NaSnCl3 (Cm)

NaSnCl3 was built from AgSnCl3 (P1) by replacing Ag by Na.

How was it computed?
The geometry is from PBEsol (VASP, 520 eV cutoff) under symmetry constraints. Single-point runs followed with G0W0@r2SCAN (VASP). Values from the machine-learned potential MACE-MPA-0 follow a separate relaxation.

Computing times, on virtual CPUs of a shared Intel Xeon server
Method | k-points | One run
PBEsol (VASP) | 6×5×4 | 2.1 min on 1 CPU
TASK (VASP) | 6×5×4 | 4.9 min on 1 CPU
DD-r2SCANH (VASP) | 4×3×2 | 80 s on 4 CPUs
HSE06 (VASP) | 4×3×2 | 86 s on 4 CPUs
G0W0@r2SCAN (VASP) | 4×3×4 | 19 min on 16 CPUs
evGW0@r2SCAN (VASP) | 3×2×3 | 15 min on 16 CPUs
G0W0+BSE (VASP) | 5×4×4 | 13 min on 16 CPUs
MACE-MPA-0 | n/a | under 1 s on 1 CPU
One run is the wall time to compute the 5-atom cell from scratch, at fixed geometry with those k-points, plus any analysis of its bands, orbitals and charges, which differs between methods. One run of DD-r2SCANH (VASP) leaves out the run for its permittivity. The time of a method with +BSE in its name includes its semilocal bands and screening, but not the run whose gap it borrows.

The cell's proportions changed by 27% as it relaxed. The G0W0@r2SCAN k-mesh misses a band edge, which was reached by a step of 0.24 eV along the PBEsol bands.

Where are the atoms?
The crystal is monoclinic (Cm). Its primitive cell in fractional coordinates:
a, b, c = 4.058, 5.61, 6.917 Å; α, β, γ = 74.91°, 72.94°, 90°
Cl 0.0478 0.493 0.0517
Cl 0.4438 0.9472 0.2596
Cl 0.7465 0.1491 0.6543
Na 0.093 0.0207 0.9613
Sn 0.3961 0.3641 0.3551

What does the calculation predict?
Property | Method and value
Band gap (eV) | PBEsol gives 2.93, G0W0@r2SCAN gives 4.98
Formation energy (eV/atom) | PBEsol gives −1.346, MACE-MPA-0 gives −1.442
Volume per atom (Å³) | PBEsol gives 28.97, MACE-MPA-0 gives 31.31
Mean static permittivity | PBEsol gives 24.0
Bulk modulus (GPa) | PBEsol gives 15, MACE-MPA-0 gives 10

In PBEsol the gap is indirect; the valence edge is mainly Cl p and Sn s; the conduction edge is mainly Sn p. The self-consistent evGW0@r2SCAN in the program VASP gives a band gap of 5.24 eV. r2SCAN in the program VASP has no result, as it relaxes the parent to another structure. Excitons were added by the Bethe-Salpeter equation (G0W0+BSE, in VASP), on r2SCAN bands moved rigidly to the gap of G0W0@r2SCAN. In tests, such excitons' binding energies lay 10 to 90% above those of published calculations. The ions are held still. In a polar crystal their screening weakens the real binding, at times severalfold if it is well under 1 eV. The equation's k-mesh and limited bands can put its refractive index 5% off, or 10% near the absorption edge. Too narrow a borrowed gap puts the excitons too low by as much, and an index too high. In G0W0+BSE, the lowest direct exciton's binding energy is 1.02 eV, the lowest bright exciton's energy is 4.24 eV and the mean refractive index at 589 nm is 2.00. The binding energy counts from the smallest direct gap, and that exciton is bright.

What is known of its stability?
At 0 K, PBEsol finds no imaginary vibration at the zone centre, though MACE-MPA-0 finds a vibration that is very soft or unstable.